Relaxed structures: Mo2Pt4NiSi5

In Mo2Pt4NiSi5, a fraction x of the Mo atoms was replaced by W. Every composition used one cell of 12 atoms with 2 of these sites, and the atoms and the lattice relaxed.

MoWPt4NiSi5 (Pm), relaxed in PBEsol (VASP):
{"group": "Pm", "cell": {"a": 5.454, "b": 3.418, "c": 9.308, "beta": 91.72}, "sites": [["Mo", "1a", 0.5099, 0, 0.3914], ["Ni", "1b", 0.1531, 0.5, 0.7848], ["Pt", "1a", 0.0017, 0, 0.2887], ["Pt", "1a", 0.495, 0, 0.7127], ["Pt", "1b", 0.5001, 0.5, 0.9711], ["Pt", "1b", 0.9944, 0.5, 0.0387], ["Si", "1a", 0.3333, 0, 0.1217], ["Si", "1a", 0.8699, 0, 0.8654], ["Si", "1b", 0.1873, 0.5, 0.4395], ["Si", "1b", 0.6715, 0.5, 0.5702], ["Si", "1b", 0.6808, 0.5, 0.218], ["W", "1a", 0.0056, 0, 0.5979]]}

W2Pt4NiSi5 (Pm), relaxed in PBEsol (VASP):
{"group": "Pm", "cell": {"a": 5.445, "b": 3.435, "c": 9.296, "beta": 91.76}, "sites": [["Ni", "1b", 0.1522, 0.5, 0.7841], ["Pt", "1a", 0.0015, 0, 0.2884], ["Pt", "1a", 0.4946, 0, 0.7133], ["Pt", "1b", 0.4999, 0.5, 0.9707], ["Pt", "1b", 0.9948, 0.5, 0.0389], ["Si", "1a", 0.3343, 0, 0.1212], ["Si", "1a", 0.8711, 0, 0.8658], ["Si", "1b", 0.1851, 0.5, 0.439], ["Si", "1b", 0.6726, 0.5, 0.5722], ["Si", "1b", 0.6801, 0.5, 0.2173], ["W", "1a", 0.0053, 0, 0.5974], ["W", "1a", 0.5111, 0, 0.3917]]}
